Gd2MnGa8 (P4/mmm)

The starting structure is that of Ho2FeGa8 (P4/mmm), with Ho replaced by Gd, and Fe replaced by Mn.

VASP relaxed the atoms and the lattice in PBE+U, with PBE PAW potentials (Mn_pv, Ga_d, Gd), a 520 eV cutoff, Gaussian smearing of 0.1 eV, U = 6 eV on Gd f and 6×6×3 k-points along the computed cell's own vectors. The spins are collinear and spin–orbit coupling is left out, so no moment has an orbital part. An atom's moment is the part within a sphere round it, so the atoms' moments needn't add up to the cell's. In a test, such moments on V to Ni lay typically 0.2 to 0.4 μB from measured ordered moments. In a test, a search of spin orders like the one below ended with antiparallel spins for three in four known antiferromagnets, and with parallel ones for seven in eight ferromagnets.

Computing times, on virtual CPUs of a shared Intel Xeon server
Method | k-points | Work | Runs | Total CPU time
PBE+U (VASP) | 6×6×3 | 1 cell of 11 atoms, relaxed | 7 | 18 h
A total includes any relaxation, mostly from another method's geometry, and further runs for band edges, spin states, other properties or references, whose cells and meshes can differ.

The PBE+U formation energy is against the pure elements, each relaxed by the same method, and has no fitted corrections. In a test on known compounds, such values lay typically 0.05 eV per atom from measured enthalpies, and over 0.18 in one case of ten. It doesn't show whether the crystal is stable against other compounds.

Property | Method and value
Net spin moment of the 11-atom cell | PBE+U gives 11.88 μB
Formation energy | PBE+U gives −0.395 eV/atom
Volume | PBE+U gives 19.08 Å³ per atom

In PBE+U the state given has antiparallel spins that don't cancel, and no gap or one of under 0.1 eV. Its spins started with sizes of 4 μB on Mn and 7 μB on Gd. The crystal was first relaxed from a start with the spin of Gd opposed to those of the 3d metals, and two other patterns of signs were then tried at that geometry. The first state is the one given. The nearest other had parallel spins, with a net moment of 16.30 μB for this cell, and lay 18 meV per atom of Gd or Mn above it. An order that wasn't tried may lie lower. The relaxation kept the symmetry of the atoms and their starting spins. Any distortions of under 0.02 Å were then averaged out.

The crystal is tetragonal, P4/mmm (No. 123), with a = 4.295 Å, c = 11.379 Å. These and the sites are of the conventional cell, and the computed one has 11 atoms.

Element | Site | Position | Spin moment in PBE+U (μB)
Mn | 1a | 0, 0, 0 | −2.40
Ga | 2e | 0, 1/2, 1/2 | −0.03
Ga | 2h | 1/2, 1/2, 0.3088 | −0.01
Ga | 4i | 0, 1/2, 0.1196 | 0.02
Gd | 2g | 0, 0, 0.3077 | 6.91